Relaxed structures: Ta2Si3C5

The amount of N in Ta2Si3C5 was varied, by putting it in place of one C atom (site 2 of 3) in cells of 20 and 10 atoms. In each cell the atoms and the lattice relaxed.

N substituting for C (site 2 of 3) in Ta2Si3C5 (I-4m2), 10% N, relaxed in PBEsol (VASP):
20
Lattice="-3.1527 3.1721 0 -3.1533 -3.1726 0 1.5766 1.5863 11.7167" pbc="T T T"
C -1.577 -1.586 0.008
C -1.576 1.586 0.004
Si -4.733 -0.001 1.084
Si -1.573 0 1.084
C -3.153 0 2.141
C 0 0 2.151
Ta -3.15 -1.573 3.477
Ta -3.155 1.573 3.477
C -1.577 -1.586 4.821
C -1.576 1.586 4.816
Si -4.704 -0.001 5.845
Si -1.602 0.001 5.845
N 0 0 6.785
C -3.153 0 6.993
Ta -0.001 1.484 8.243
Ta -3.152 1.688 8.243
C -1.577 -1.586 9.585
C -1.576 1.586 9.586
Si -1.571 0 10.632
Si -1.582 3.172 10.632

N substituting for C (site 2 of 3) in Ta2Si3C5 (I-4m2), 20% N, relaxed in PBEsol (VASP):
10
Lattice="0 -3.1182 0 -3.1182 0 0 1.5591 -1.5591 -11.9391" pbc="T T T"
C 0 -3.118 -11.92
Si 0 -1.559 -10.83
C -1.559 -1.559 -9.756
Ta -1.559 -3.118 -8.406
C 0 -3.118 -7.028
Si 0 -1.559 -6.004
N -1.559 -1.559 -5.023
Ta -1.559 -3.118 -3.474
C 0 -3.118 -2.135
Si 0 -1.559 -1.088
